Relaxed structures: CdTe

In CdTe, one Cd atom in 16 was replaced by Zr, Pd or Hf. All runs used one cell of 32 atoms, in which the atoms and the lattice relaxed.

CdTe (F-43m), relaxed in r2SCAN+rVV10 (our DFT code):
{"group": "F-43m", "cell": {"a": 6.517}, "sites": [["Cd", "4a", 0, 0, 0], ["Te", "4c", 0.25, 0.25, 0.25]]}

CdTe (F-43m), relaxed in sX-LDA (VASP):
{"group": "F-43m", "cell": {"a": 6.479}, "sites": [["Cd", "4a", 0, 0, 0], ["Te", "4c", 0.25, 0.25, 0.25]]}

Zr substituting for Cd in CdTe (F-43m), 1 in 16, spin-polarized, relaxed in r2SCAN (our DFT code):
{"group": "I-43m", "cell": {"a": 13.153}, "sites": [["Cd", "6b", 0, 0, 0.5], ["Cd", "24g", 0.0003, 0.2513, 0.7487], ["Te", "8c", 0.1258, 0.1258, 0.1258], ["Te", "24g", 0.1246, 0.1246, 0.6252], ["Zr", "2a", 0, 0, 0]]}

Zr substituting for Cd in CdTe (F-43m), 1 in 16, spin-polarized, relaxed in PBEsol (Quantum ESPRESSO):
{"group": "I-43m", "cell": {"a": 13.036}, "sites": [["Cd", "6b", 0, 0, 0.5], ["Cd", "24g", 0.0003, 0.2511, 0.7489], ["Te", "8c", 0.1249, 0.1249, 0.1249], ["Te", "24g", 0.1247, 0.1247, 0.6251], ["Zr", "2a", 0, 0, 0]]}

Zr substituting for Cd in CdTe (F-43m), 1 in 16, spin-polarized, relaxed in LDA (our DFT code):
{"group": "I-43m", "cell": {"a": 12.849}, "sites": [["Cd", "6b", 0, 0, 0.5], ["Cd", "24g", 0.0002, 0.2513, 0.7487], ["Te", "8c", 0.1252, 0.1252, 0.1252], ["Te", "24g", 0.1246, 0.1246, 0.6253], ["Zr", "2a", 0, 0, 0]]}

Zr substituting for Cd in CdTe (F-43m), 1 in 16, spin-polarized, relaxed in r2SCAN+rVV10 (our DFT code):
{"group": "I-43m", "cell": {"a": 13.071}, "sites": [["Cd", "6b", 0, 0, 0.5], ["Cd", "24g", 0.0002, 0.2514, 0.7486], ["Te", "8c", 0.1261, 0.1261, 0.1261], ["Te", "24g", 0.1246, 0.1246, 0.6253], ["Zr", "2a", 0, 0, 0]]}

Pd substituting for Cd in CdTe (F-43m), 1 in 16, spin-polarized, relaxed in r2SCAN (our DFT code):
{"group": "I-43m", "cell": {"a": 13.039}, "sites": [["Cd", "6b", 0, 0, 0.5], ["Cd", "24g", 0.0025, 0.2473, 0.2473], ["Pd", "2a", 0, 0, 0], ["Te", "8c", 0.1173, 0.1173, 0.1173], ["Te", "24g", 0.1255, 0.1255, 0.6259]]}

Pd substituting for Cd in CdTe (F-43m), 1 in 16, spin-polarized, relaxed in PBEsol (Quantum ESPRESSO):
{"group": "I-43m", "cell": {"a": 12.928}, "sites": [["Cd", "6b", 0, 0, 0.5], ["Cd", "24g", 0.0032, 0.2475, 0.2475], ["Pd", "2a", 0, 0, 0], ["Te", "8c", 0.1173, 0.1173, 0.1173], ["Te", "24g", 0.1253, 0.1253, 0.6263]]}

Pd substituting for Cd in CdTe (F-43m), 1 in 16, spin-polarized, relaxed in LDA (our DFT code):
{"group": "I-43m", "cell": {"a": 12.737}, "sites": [["Cd", "6b", 0, 0, 0.5], ["Cd", "24g", 0.0032, 0.2475, 0.2475], ["Pd", "2a", 0, 0, 0], ["Te", "8c", 0.1172, 0.1172, 0.1172], ["Te", "24g", 0.1253, 0.1253, 0.6263]]}

Pd substituting for Cd in CdTe (F-43m), 1 in 16, spin-polarized, relaxed in r2SCAN+rVV10 (our DFT code):
{"group": "I-43m", "cell": {"a": 12.957}, "sites": [["Cd", "6b", 0, 0, 0.5], ["Cd", "24g", 0.0028, 0.2474, 0.2474], ["Pd", "2a", 0, 0, 0], ["Te", "8c", 0.1173, 0.1173, 0.1173], ["Te", "24g", 0.1255, 0.1255, 0.626]]}

Hf substituting for Cd in CdTe (F-43m), 1 in 16, spin-polarized, relaxed in r2SCAN (our DFT code):
{"group": "I-43m", "cell": {"a": 13.142}, "sites": [["Cd", "6b", 0, 0, 0.5], ["Cd", "24g", 0.0006, 0.2509, 0.7491], ["Hf", "2a", 0, 0, 0], ["Te", "8c", 0.1237, 0.1237, 0.1237], ["Te", "24g", 0.1249, 0.3751, 0.3751]]}

Hf substituting for Cd in CdTe (F-43m), 1 in 16, spin-polarized, relaxed in PBEsol (Quantum ESPRESSO):
{"group": "I-43m", "cell": {"a": 13.034}, "sites": [["Cd", "6b", 0, 0, 0.5], ["Cd", "24g", 0.0008, 0.2509, 0.7491], ["Hf", "2a", 0, 0, 0], ["Te", "8c", 0.1234, 0.1234, 0.1234], ["Te", "24g", 0.1248, 0.3751, 0.3751]]}

Hf substituting for Cd in CdTe (F-43m), 1 in 16, spin-polarized, relaxed in LDA (our DFT code):
{"group": "I-43m", "cell": {"a": 12.846}, "sites": [["Cd", "6b", 0, 0, 0.5], ["Cd", "24g", 0.0007, 0.2511, 0.7489], ["Hf", "2a", 0, 0, 0], ["Te", "8c", 0.1234, 0.1234, 0.1234], ["Te", "24g", 0.1248, 0.1248, 0.6249]]}

Hf substituting for Cd in CdTe (F-43m), 1 in 16, spin-polarized, relaxed in r2SCAN+rVV10 (our DFT code):
{"group": "I-43m", "cell": {"a": 13.06}, "sites": [["Cd", "6b", 0, 0, 0.5], ["Cd", "24g", 0.0004, 0.2509, 0.7491], ["Hf", "2a", 0, 0, 0], ["Te", "8c", 0.124, 0.124, 0.124], ["Te", "24g", 0.1248, 0.1248, 0.6251]]}
